Relaxed structures: CaRhSb2

In CaRhSb2, one Sb atom in 16 (site 2 of 2) was replaced by Cd or Bi. All runs used one cell of 32 atoms, in which the atoms and the lattice relaxed.

CaRhSb2 (R3m), relaxed in PBEsol (VASP):
{"group": "R3m", "cell": {"a": 4.252, "c": 18.386}, "sites": [["Ca", "3a", 0, 0, 0.0003], ["Rh", "3a", 0, 0, 0.823], ["Sb", "3a", 0, 0, 0.2195], ["Sb", "3a", 0, 0, 0.4363]]}

Cd substituting for Sb (site 2 of 2) in CaRhSb2 (R3m), 1 in 16, relaxed in PBEsol (VASP):
{"group": "R3m", "cell": {"a": 8.526, "c": 36.536}, "sites": [["Ca", "3a", 0, 0, 0.0003], ["Ca", "3a", 0, 0, 0.4989], ["Ca", "9b", 0.1699, 0.3397, 0.833], ["Ca", "9b", 0.1706, 0.3413, 0.3332], ["Cd", "3a", 0, 0, 0.8901], ["Rh", "3a", 0, 0, 0.0887], ["Rh", "3a", 0, 0, 0.5897], ["Rh", "9b", 0.167, 0.334, 0.4226], ["Rh", "9b", 0.1719, 0.3439, 0.9216], ["Sb", "3a", 0, 0, 0.2823], ["Sb", "3a", 0, 0, 0.39], ["Sb", "3a", 0, 0, 0.7843], ["Sb", "9b", 0.0004, 0.5002, 0.7816], ["Sb", "9b", 0.0009, 0.5004, 0.3906], ["Sb", "9b", 0.1691, 0.3382, 0.2234], ["Sb", "9b", 0.1696, 0.3392, 0.6138]]}

Bi substituting for Sb (site 2 of 2) in CaRhSb2 (R3m), 1 in 16, relaxed in PBEsol (VASP):
{"group": "R3m", "cell": {"a": 8.523, "c": 36.741}, "sites": [["Bi", "3a", 0, 0, 0.8876], ["Ca", "3a", 0, 0, 0.5006], ["Ca", "3a", 0, 0, 0.9998], ["Ca", "9b", 0.1677, 0.3353, 0.3333], ["Ca", "9b", 0.1716, 0.3433, 0.8321], ["Rh", "3a", 0, 0, 0.0889], ["Rh", "3a", 0, 0, 0.5885], ["Rh", "9b", 0.167, 0.334, 0.4215], ["Rh", "9b", 0.1688, 0.3377, 0.923], ["Sb", "3a", 0, 0, 0.283], ["Sb", "3a", 0, 0, 0.3899], ["Sb", "3a", 0, 0, 0.7826], ["Sb", "9b", 0.0019, 0.5009, 0.8907], ["Sb", "9b", 0.1667, 0.3335, 0.6151], ["Sb", "9b", 0.1669, 0.3338, 0.7236], ["Sb", "9b", 0.1679, 0.3358, 0.1147]]}
